Relaxed structures: YCu2In

In YCu2In, every In atom was replaced by Er or Lu. Each began in the structure of YCu2In, and the atoms and the lattice relaxed within its symmetry.

YCu2In (Fm-3m), relaxed in PBE+U (VASP):
{"group": "Fm-3m", "cell": {"a": 6.658}, "sites": [["Cu", "8c", 0.25, 0.25, 0.25], ["In", "4a", 0, 0, 0], ["Y", "4b", 0, 0, 0.5]]}

YCu2In (Fm-3m), relaxed in PBE (CP2K):
{"group": "Fm-3m", "cell": {"a": 6.671}, "sites": [["Cu", "8c", 0.25, 0.25, 0.25], ["In", "4a", 0, 0, 0], ["Y", "4b", 0, 0, 0.5]]}

YCu2Er (Fm-3m), spin-polarized, relaxed in PBEsol (our DFT code):
{"group": "Fm-3m", "cell": {"a": 6.824}, "sites": [["Cu", "8c", 0.25, 0.25, 0.25], ["Er", "4a", 0, 0, 0], ["Y", "4b", 0, 0, 0.5]]}

YCu2Er (Fm-3m), spin-polarized, relaxed in PBE+U (VASP):
{"group": "Fm-3m", "cell": {"a": 6.93}, "sites": [["Cu", "8c", 0.25, 0.25, 0.25], ["Er", "4a", 0, 0, 0], ["Y", "4b", 0, 0, 0.5]]}

YCu2Er (Fm-3m), spin-polarized, relaxed in r2SCAN (our DFT code):
{"group": "Fm-3m", "cell": {"a": 6.879}, "sites": [["Cu", "8c", 0.25, 0.25, 0.25], ["Er", "4a", 0, 0, 0], ["Y", "4b", 0, 0, 0.5]]}

YCu2Lu (Fm-3m), relaxed in PBEsol (our DFT code):
{"group": "Fm-3m", "cell": {"a": 6.763}, "sites": [["Cu", "8c", 0.25, 0.25, 0.25], ["Lu", "4a", 0, 0, 0], ["Y", "4b", 0, 0, 0.5]]}

YCu2Lu (Fm-3m), relaxed in PBE+U (VASP):
{"group": "Fm-3m", "cell": {"a": 6.886}, "sites": [["Cu", "8c", 0.25, 0.25, 0.25], ["Lu", "4a", 0, 0, 0], ["Y", "4b", 0, 0, 0.5]]}

YCu2Lu (Fm-3m), relaxed in r2SCAN (our DFT code):
{"group": "Fm-3m", "cell": {"a": 6.829}, "sites": [["Cu", "8c", 0.25, 0.25, 0.25], ["Lu", "4a", 0, 0, 0], ["Y", "4b", 0, 0, 0.5]]}

YCu2Lu (Fm-3m), relaxed in PBE (CP2K):
{"group": "Fm-3m", "cell": {"a": 6.891}, "sites": [["Cu", "8c", 0.25, 0.25, 0.25], ["Lu", "4a", 0, 0, 0], ["Y", "4b", 0, 0, 0.5]]}

YCu2Er (Fm-3m), held on the lattice of YCu2In, spin-polarized, relaxed in PBEsol (our DFT code):
{"group": "Fm-3m", "cell": {"a": 6.538}, "sites": [["Cu", "8c", 0.25, 0.25, 0.25], ["Er", "4a", 0, 0, 0], ["Y", "4b", 0, 0, 0.5]]}

YCu2Er (Fm-3m), held on the lattice of YCu2In, spin-polarized, relaxed in PBE+U (VASP):
{"group": "Fm-3m", "cell": {"a": 6.658}, "sites": [["Cu", "8c", 0.25, 0.25, 0.25], ["Er", "4a", 0, 0, 0], ["Y", "4b", 0, 0, 0.5]]}

YCu2Er (Fm-3m), held on the lattice of YCu2In, spin-polarized, relaxed in r2SCAN (our DFT code):
{"group": "Fm-3m", "cell": {"a": 6.596}, "sites": [["Cu", "8c", 0.25, 0.25, 0.25], ["Er", "4a", 0, 0, 0], ["Y", "4b", 0, 0, 0.5]]}
